Relaxed structures: Mg3Cu3S4Te2

Hydrostatic pressure was applied to Mg3Cu3S4Te2. The atoms and the lattice relaxed at each pressure.

Mg3Cu3S4Te2 (P3m1), relaxed in MS-PBEl (VASP):
{"group": "P3m1", "cell": {"a": 3.922, "c": 20.611}, "sites": [["Cu", "1b", "1/3", "2/3", 0.1806], ["Cu", "1b", "1/3", "2/3", 0.8188], ["Cu", "1c", "2/3", "1/3", 0.319], ["Mg", "1a", 0, 0, 0.0366], ["Mg", "1a", 0, 0, 0.4689], ["Mg", "1c", "2/3", "1/3", 0.6846], ["S", "1a", 0, 0, 0.1531], ["S", "1b", "1/3", "2/3", 0.2908], ["S", "1c", "2/3", "1/3", 0.4324], ["S", "1c", "2/3", "1/3", 0.8001], ["Te", "1a", 0, 0, 0.6088], ["Te", "1b", "1/3", "2/3", 0.9564]]}

Mg3Cu3S4Te2 (P3m1), at 1 GPa, relaxed in r2SCAN (our DFT code):
{"group": "P3m1", "cell": {"a": 3.879, "c": 20.353}, "sites": [["Cu", "1b", "1/3", "2/3", 0.1794], ["Cu", "1b", "1/3", "2/3", 0.8219], ["Cu", "1c", "2/3", "1/3", 0.3187], ["Mg", "1a", 0, 0, 0.0357], ["Mg", "1a", 0, 0, 0.4692], ["Mg", "1c", "2/3", "1/3", 0.6849], ["S", "1a", 0, 0, 0.1526], ["S", "1b", "1/3", "2/3", 0.2902], ["S", "1c", "2/3", "1/3", 0.4319], ["S", "1c", "2/3", "1/3", 0.8008], ["Te", "1a", 0, 0, 0.6085], ["Te", "1b", "1/3", "2/3", 0.9563]]}

Mg3Cu3S4Te2 (P3m1), at 1 GPa, relaxed in PBEsol (our DFT code):
{"group": "P3m1", "cell": {"a": 3.827, "c": 20.346}, "sites": [["Cu", "1b", "1/3", "2/3", 0.1789], ["Cu", "1b", "1/3", "2/3", 0.822], ["Cu", "1c", "2/3", "1/3", 0.3179], ["Mg", "1a", 0, 0, 0.0369], ["Mg", "1a", 0, 0, 0.4693], ["Mg", "1c", "2/3", "1/3", 0.6873], ["S", "1a", 0, 0, 0.1536], ["S", "1b", "1/3", "2/3", 0.2891], ["S", "1c", "2/3", "1/3", 0.4297], ["S", "1c", "2/3", "1/3", 0.8029], ["Te", "1a", 0, 0, 0.6081], ["Te", "1b", "1/3", "2/3", 0.9543]]}

Mg3Cu3S4Te2 (P3m1), at 1 GPa, relaxed in MS-PBEl (VASP):
{"group": "P3m1", "cell": {"a": 3.898, "c": 20.452}, "sites": [["Cu", "1b", "1/3", "2/3", 0.1786], ["Cu", "1b", "1/3", "2/3", 0.8221], ["Cu", "1c", "2/3", "1/3", 0.3189], ["Mg", "1a", 0, 0, 0.0355], ["Mg", "1a", 0, 0, 0.4693], ["Mg", "1c", "2/3", "1/3", 0.6856], ["S", "1a", 0, 0, 0.1523], ["S", "1b", "1/3", "2/3", 0.29], ["S", "1c", "2/3", "1/3", 0.4323], ["S", "1c", "2/3", "1/3", 0.8013], ["Te", "1a", 0, 0, 0.609], ["Te", "1b", "1/3", "2/3", 0.9552]]}

Mg3Cu3S4Te2 (P3m1), at 1 GPa, relaxed in HSE06 (our DFT code):
{"group": "P3m1", "cell": {"a": 3.886, "c": 20.425}, "sites": [["Cu", "1b", "1/3", "2/3", 0.1794], ["Cu", "1b", "1/3", "2/3", 0.8192], ["Cu", "1c", "2/3", "1/3", 0.3189], ["Mg", "1a", 0, 0, 0.038], ["Mg", "1a", 0, 0, 0.468], ["Mg", "1c", "2/3", "1/3", 0.6851], ["S", "1a", 0, 0, 0.1538], ["S", "1b", "1/3", "2/3", 0.2901], ["S", "1c", "2/3", "1/3", 0.4323], ["S", "1c", "2/3", "1/3", 0.8001], ["Te", "1a", 0, 0, 0.6079], ["Te", "1b", "1/3", "2/3", 0.9572]]}

Mg3Cu3S4Te2 (P3m1), at 2 GPa, relaxed in r2SCAN (our DFT code):
{"group": "P3m1", "cell": {"a": 3.857, "c": 20.259}, "sites": [["Cu", "1b", "1/3", "2/3", 0.1791], ["Cu", "1b", "1/3", "2/3", 0.8222], ["Cu", "1c", "2/3", "1/3", 0.3186], ["Mg", "1a", 0, 0, 0.0357], ["Mg", "1a", 0, 0, 0.4695], ["Mg", "1c", "2/3", "1/3", 0.6851], ["S", "1a", 0, 0, 0.1526], ["S", "1b", "1/3", "2/3", 0.2901], ["S", "1c", "2/3", "1/3", 0.4318], ["S", "1c", "2/3", "1/3", 0.801], ["Te", "1a", 0, 0, 0.6083], ["Te", "1b", "1/3", "2/3", 0.9559]]}

Mg3Cu3S4Te2 (P3m1), at 2 GPa, relaxed in PBEsol (our DFT code):
{"group": "P3m1", "cell": {"a": 3.806, "c": 20.256}, "sites": [["Cu", "1b", "1/3", "2/3", 0.1786], ["Cu", "1b", "1/3", "2/3", 0.8221], ["Cu", "1c", "2/3", "1/3", 0.3179], ["Mg", "1a", 0, 0, 0.0369], ["Mg", "1a", 0, 0, 0.4697], ["Mg", "1c", "2/3", "1/3", 0.6875], ["S", "1a", 0, 0, 0.1536], ["S", "1b", "1/3", "2/3", 0.2891], ["S", "1c", "2/3", "1/3", 0.4297], ["S", "1c", "2/3", "1/3", 0.803], ["Te", "1a", 0, 0, 0.608], ["Te", "1b", "1/3", "2/3", 0.9539]]}

Mg3Cu3S4Te2 (P3m1), at 2 GPa, relaxed in MS-PBEl (VASP):
{"group": "P3m1", "cell": {"a": 3.874, "c": 20.363}, "sites": [["Cu", "1b", "1/3", "2/3", 0.1787], ["Cu", "1b", "1/3", "2/3", 0.8223], ["Cu", "1c", "2/3", "1/3", 0.3189], ["Mg", "1a", 0, 0, 0.0355], ["Mg", "1a", 0, 0, 0.4696], ["Mg", "1c", "2/3", "1/3", 0.6858], ["S", "1a", 0, 0, 0.1523], ["S", "1b", "1/3", "2/3", 0.29], ["S", "1c", "2/3", "1/3", 0.4322], ["S", "1c", "2/3", "1/3", 0.8015], ["Te", "1a", 0, 0, 0.6087], ["Te", "1b", "1/3", "2/3", 0.9547]]}

Mg3Cu3S4Te2 (P3m1), at 2 GPa, relaxed in HSE06 (our DFT code):
{"group": "P3m1", "cell": {"a": 3.863, "c": 20.318}, "sites": [["Cu", "1b", "1/3", "2/3", 0.179], ["Cu", "1b", "1/3", "2/3", 0.82], ["Cu", "1c", "2/3", "1/3", 0.3188], ["Mg", "1a", 0, 0, 0.0377], ["Mg", "1a", 0, 0, 0.4684], ["Mg", "1c", "2/3", "1/3", 0.6855], ["S", "1a", 0, 0, 0.1536], ["S", "1b", "1/3", "2/3", 0.29], ["S", "1c", "2/3", "1/3", 0.4323], ["S", "1c", "2/3", "1/3", 0.8005], ["Te", "1a", 0, 0, 0.6078], ["Te", "1b", "1/3", "2/3", 0.9565]]}

Mg3Cu3S4Te2 (P3m1), at 4 GPa, relaxed in r2SCAN (our DFT code):
{"group": "P3m1", "cell": {"a": 3.818, "c": 20.095}, "sites": [["Cu", "1b", "1/3", "2/3", 0.1787], ["Cu", "1b", "1/3", "2/3", 0.8225], ["Cu", "1c", "2/3", "1/3", 0.3185], ["Mg", "1a", 0, 0, 0.0357], ["Mg", "1a", 0, 0, 0.4701], ["Mg", "1c", "2/3", "1/3", 0.6855], ["S", "1a", 0, 0, 0.1526], ["S", "1b", "1/3", "2/3", 0.29], ["S", "1c", "2/3", "1/3", 0.4317], ["S", "1c", "2/3", "1/3", 0.8014], ["Te", "1a", 0, 0, 0.608], ["Te", "1b", "1/3", "2/3", 0.9552]]}

Mg3Cu3S4Te2 (P3m1), at 4 GPa, relaxed in PBEsol (our DFT code):
{"group": "P3m1", "cell": {"a": 3.769, "c": 20.095}, "sites": [["Cu", "1b", "1/3", "2/3", 0.1782], ["Cu", "1b", "1/3", "2/3", 0.8221], ["Cu", "1c", "2/3", "1/3", 0.3179], ["Mg", "1a", 0, 0, 0.0369], ["Mg", "1a", 0, 0, 0.4703], ["Mg", "1c", "2/3", "1/3", 0.6878], ["S", "1a", 0, 0, 0.1536], ["S", "1b", "1/3", "2/3", 0.289], ["S", "1c", "2/3", "1/3", 0.4296], ["S", "1c", "2/3", "1/3", 0.8034], ["Te", "1a", 0, 0, 0.6077], ["Te", "1b", "1/3", "2/3", 0.9534]]}

Mg3Cu3S4Te2 (P3m1), at 4 GPa, relaxed in MS-PBEl (VASP):
{"group": "P3m1", "cell": {"a": 3.83, "c": 20.202}, "sites": [["Cu", "1b", "1/3", "2/3", 0.1787], ["Cu", "1b", "1/3", "2/3", 0.8237], ["Cu", "1c", "2/3", "1/3", 0.3188], ["Mg", "1a", 0, 0, 0.0355], ["Mg", "1a", 0, 0, 0.4698], ["Mg", "1c", "2/3", "1/3", 0.6859], ["S", "1a", 0, 0, 0.1522], ["S", "1b", "1/3", "2/3", 0.2899], ["S", "1c", "2/3", "1/3", 0.4318], ["S", "1c", "2/3", "1/3", 0.8017], ["Te", "1a", 0, 0, 0.6079], ["Te", "1b", "1/3", "2/3", 0.954]]}

Mg3Cu3S4Te2 (P3m1), at 4 GPa, relaxed in HSE06 (our DFT code):
{"group": "P3m1", "cell": {"a": 3.822, "c": 20.139}, "sites": [["Cu", "1b", "1/3", "2/3", 0.1784], ["Cu", "1b", "1/3", "2/3", 0.8209], ["Cu", "1c", "2/3", "1/3", 0.3186], ["Mg", "1a", 0, 0, 0.0374], ["Mg", "1a", 0, 0, 0.4691], ["Mg", "1c", "2/3", "1/3", 0.686], ["S", "1a", 0, 0, 0.1534], ["S", "1b", "1/3", "2/3", 0.2899], ["S", "1c", "2/3", "1/3", 0.4321], ["S", "1c", "2/3", "1/3", 0.8011], ["Te", "1a", 0, 0, 0.6076], ["Te", "1b", "1/3", "2/3", 0.9555]]}
